Relaxed structures: Ga4NP3

In Ga4NP3, every P atom was replaced by As or Sb. Each began in the structure of Ga4NP3, and the atoms and the lattice relaxed within its symmetry.

Ga4NP3 (Pmm2), relaxed in r2SCAN+SOC (our DFT code):
{"group": "Pmm2", "cell": {"a": 3.692, "b": 7.43, "c": 5.166}, "sites": [["Ga", "1c", 0.5, 0, 0.5206], ["Ga", "1d", 0.5, 0.5, 0.4438], ["Ga", "2g", 0, 0.2819, 0.0219], ["N", "1b", 0, 0.5, 0.2447], ["P", "1a", 0, 0, 0.2497], ["P", "2h", 0.5, 0.267, 0.7487]]}

Ga4NP3 (Pmm2), relaxed in HSEsol (our DFT code):
{"group": "Pmm2", "cell": {"a": 3.664, "b": 7.386, "c": 5.136}, "sites": [["Ga", "1c", 0.5, 0, 0.5217], ["Ga", "1d", 0.5, 0.5, 0.4416], ["Ga", "2g", 0, 0.2826, 0.0227], ["N", "1b", 0, 0.5, 0.2453], ["P", "1a", 0, 0, 0.2491], ["P", "2h", 0.5, 0.2678, 0.7484]]}

Ga4NP3 (Pmm2), relaxed in LDA (CP2K):
{"group": "Pmm2", "cell": {"a": 3.66, "b": 7.371, "c": 5.128}, "sites": [["Ga", "1c", 0.5, 0, 0.5214], ["Ga", "1d", 0.5, 0.5, 0.4428], ["Ga", "2g", 0, 0.2816, 0.0219], ["N", "1b", 0, 0.5, 0.2457], ["P", "1a", 0, 0, 0.2492], ["P", "2h", 0.5, 0.2674, 0.7486]]}

Ga4NAs3 (Pmm2), relaxed in r2SCAN (our DFT code):
{"group": "Pmm2", "cell": {"a": 3.81, "b": 7.683, "c": 5.304}, "sites": [["As", "1a", 0, 0, 0.2481], ["As", "2h", 0.5, 0.2698, 0.7485], ["Ga", "1c", 0.5, 0, 0.5241], ["Ga", "1d", 0.5, 0.5, 0.4339], ["Ga", "2g", 0, 0.2893, 0.0268], ["N", "1b", 0, 0.5, 0.2433]]}

Ga4NAs3 (Pmm2), relaxed in PBEsol (our DFT code):
{"group": "Pmm2", "cell": {"a": 3.799, "b": 7.675, "c": 5.299}, "sites": [["As", "1a", 0, 0, 0.2468], ["As", "2h", 0.5, 0.2706, 0.7481], ["Ga", "1c", 0.5, 0, 0.5257], ["Ga", "1d", 0.5, 0.5, 0.4311], ["Ga", "2g", 0, 0.2898, 0.0277], ["N", "1b", 0, 0.5, 0.2447]]}

Ga4NAs3 (Pmm2), relaxed in r2SCAN+SOC (our DFT code):
{"group": "Pmm2", "cell": {"a": 3.81, "b": 7.682, "c": 5.304}, "sites": [["As", "1a", 0, 0, 0.2481], ["As", "2h", 0.5, 0.2697, 0.7485], ["Ga", "1c", 0.5, 0, 0.524], ["Ga", "1d", 0.5, 0.5, 0.434], ["Ga", "2g", 0, 0.2893, 0.0268], ["N", "1b", 0, 0.5, 0.2433]]}

Ga4NAs3 (Pmm2), relaxed in HSE06 (our DFT code):
{"group": "Pmm2", "cell": {"a": 3.812, "b": 7.695, "c": 5.318}, "sites": [["As", "1a", 0, 0, 0.2475], ["As", "2h", 0.5, 0.2701, 0.7484], ["Ga", "1c", 0.5, 0, 0.5244], ["Ga", "1d", 0.5, 0.5, 0.4331], ["Ga", "2g", 0, 0.2899, 0.0274], ["N", "1b", 0, 0.5, 0.2434]]}

Ga4NAs3 (Pmm2), relaxed in LDA (CP2K):
{"group": "Pmm2", "cell": {"a": 3.774, "b": 7.625, "c": 5.27}, "sites": [["As", "1a", 0, 0, 0.2474], ["As", "2h", 0.5, 0.2707, 0.7481], ["Ga", "1c", 0.5, 0, 0.5259], ["Ga", "1d", 0.5, 0.5, 0.4316], ["Ga", "2g", 0, 0.2891, 0.0272], ["N", "1b", 0, 0.5, 0.2445]]}

Ga4NSb3 (Pmm2), unstable to distortion according to a learned potential, relaxed in r2SCAN (our DFT code):
{"group": "Pmm2", "cell": {"a": 4.066, "b": 8.249, "c": 5.611}, "sites": [["Ga", "1c", 0.5, 0, 0.5341], ["Ga", "1d", 0.5, 0.5, 0.4102], ["Ga", "2g", 0, 0.3049, 0.0385], ["N", "1b", 0, 0.5, 0.2409], ["Sb", "1a", 0, 0, 0.2439], ["Sb", "2h", 0.5, 0.2754, 0.747]]}

Ga4NSb3 (Pmm2), unstable to distortion according to a learned potential, relaxed in PBEsol (our DFT code):
{"group": "Pmm2", "cell": {"a": 4.03, "b": 8.226, "c": 5.598}, "sites": [["Ga", "1c", 0.5, 0, 0.5382], ["Ga", "1d", 0.5, 0.5, 0.4046], ["Ga", "2g", 0, 0.305, 0.0402], ["N", "1b", 0, 0.5, 0.2436], ["Sb", "1a", 0, 0, 0.242], ["Sb", "2h", 0.5, 0.2776, 0.7456]]}

Ga4NSb3 (Pmm2), unstable to distortion according to a learned potential, relaxed in r2SCAN+SOC (our DFT code):
{"group": "Pmm2", "cell": {"a": 4.067, "b": 8.247, "c": 5.612}, "sites": [["Ga", "1c", 0.5, 0, 0.5342], ["Ga", "1d", 0.5, 0.5, 0.4096], ["Ga", "2g", 0, 0.3049, 0.0385], ["N", "1b", 0, 0.5, 0.2408], ["Sb", "1a", 0, 0, 0.2442], ["Sb", "2h", 0.5, 0.2755, 0.747]]}

Ga4NSb3 (Pmm2), unstable to distortion according to a learned potential, relaxed in HSEsol (our DFT code):
{"group": "Pmm2", "cell": {"a": 4.009, "b": 8.171, "c": 5.562}, "sites": [["Ga", "1c", 0.5, 0, 0.5368], ["Ga", "1d", 0.5, 0.5, 0.4069], ["Ga", "2g", 0, 0.3046, 0.0398], ["N", "1b", 0, 0.5, 0.2422], ["Sb", "1a", 0, 0, 0.2426], ["Sb", "2h", 0.5, 0.2768, 0.746]]}

Ga4NSb3 (Pmm2), unstable to distortion according to a learned potential, relaxed in HSE06 (our DFT code):
{"group": "Pmm2", "cell": {"a": 4.058, "b": 8.246, "c": 5.618}, "sites": [["Ga", "1c", 0.5, 0, 0.5347], ["Ga", "1d", 0.5, 0.5, 0.4094], ["Ga", "2g", 0, 0.3051, 0.039], ["N", "1b", 0, 0.5, 0.2411], ["Sb", "1a", 0, 0, 0.2431], ["Sb", "2h", 0.5, 0.2759, 0.7468]]}

Ga4NSb3 (Pmm2), unstable to distortion according to a learned potential, relaxed in LDA (CP2K):
{"group": "Pmm2", "cell": {"a": 4.006, "b": 8.161, "c": 5.555}, "sites": [["Ga", "1c", 0.5, 0, 0.5376], ["Ga", "1d", 0.5, 0.5, 0.4065], ["Ga", "2g", 0, 0.3038, 0.0388], ["N", "1b", 0, 0.5, 0.243], ["Sb", "1a", 0, 0, 0.2436], ["Sb", "2h", 0.5, 0.2772, 0.7459]]}

Ga4NAs3 (Pmm2), held on the lattice of Ga4NP3, relaxed in r2SCAN (our DFT code):
{"group": "Pmm2", "cell": {"a": 3.692, "b": 7.431, "c": 5.167}, "sites": [["As", "1a", 0, 0, 0.2464], ["As", "2h", 0.5, 0.2718, 0.7477], ["Ga", "1c", 0.5, 0, 0.5271], ["Ga", "1d", 0.5, 0.5, 0.4283], ["Ga", "2g", 0, 0.2875, 0.0276], ["N", "1b", 0, 0.5, 0.2476]]}

Ga4NAs3 (Pmm2), held on the lattice of Ga4NP3, relaxed in PBEsol (our DFT code):
{"group": "Pmm2", "cell": {"a": 3.682, "b": 7.417, "c": 5.157}, "sites": [["As", "1a", 0, 0, 0.2455], ["As", "2h", 0.5, 0.2733, 0.7472], ["Ga", "1c", 0.5, 0, 0.5294], ["Ga", "1d", 0.5, 0.5, 0.4247], ["Ga", "2g", 0, 0.288, 0.0286], ["N", "1b", 0, 0.5, 0.2489]]}

Ga4NAs3 (Pmm2), held on the lattice of Ga4NP3, relaxed in r2SCAN+SOC (our DFT code):
{"group": "Pmm2", "cell": {"a": 3.692, "b": 7.43, "c": 5.166}, "sites": [["As", "1a", 0, 0, 0.2464], ["As", "2h", 0.5, 0.2718, 0.7477], ["Ga", "1c", 0.5, 0, 0.527], ["Ga", "1d", 0.5, 0.5, 0.4283], ["Ga", "2g", 0, 0.2875, 0.0276], ["N", "1b", 0, 0.5, 0.2477]]}

Ga4NAs3 (Pmm2), held on the lattice of Ga4NP3, relaxed in HSE06 (our DFT code):
{"group": "Pmm2", "cell": {"a": 3.695, "b": 7.442, "c": 5.178}, "sites": [["As", "1a", 0, 0, 0.246], ["As", "2h", 0.5, 0.2723, 0.7476], ["Ga", "1c", 0.5, 0, 0.5277], ["Ga", "1d", 0.5, 0.5, 0.4271], ["Ga", "2g", 0, 0.2881, 0.0282], ["N", "1b", 0, 0.5, 0.2477]]}

Ga4NAs3 (Pmm2), held on the lattice of Ga4NP3, relaxed in LDA (CP2K):
{"group": "Pmm2", "cell": {"a": 3.66, "b": 7.371, "c": 5.128}, "sites": [["As", "1a", 0, 0, 0.2461], ["As", "2h", 0.5, 0.2732, 0.7472], ["Ga", "1c", 0.5, 0, 0.5294], ["Ga", "1d", 0.5, 0.5, 0.4255], ["Ga", "2g", 0, 0.2874, 0.028], ["N", "1b", 0, 0.5, 0.2487]]}
